Relaxed structures: WSe2

In WSe2, one Se atom in 16 was replaced by P, S or Cl. All runs used one cell of 24 atoms, in which the atoms and the lattice relaxed.

S substituting for Se in WSe2 (P63/mmc), 1 in 16, relaxed in PBE+D3(BJ) (GPAW):
{"group": "P3m1", "cell": {"a": 6.538, "c": 12.748}, "sites": [["S", "1a", 0, 0, 0.8712], ["Se", "1a", 0, 0, 0.6169], ["Se", "1c", "2/3", "1/3", 0.1174], ["Se", "1c", "2/3", "1/3", 0.382], ["Se", "3d", 0.0002, 0.5001, 0.8838], ["Se", "3d", 0.0006, 0.5003, 0.6195], ["Se", "3d", 0.1663, 0.3326, 0.1171], ["Se", "3d", 0.1668, 0.3336, 0.3821], ["W", "1a", 0, 0, 0.2499], ["W", "1c", "2/3", "1/3", 0.7515], ["W", "3d", 0.0002, 0.5001, 0.2496], ["W", "3d", 0.1649, 0.3299, 0.7516]]}
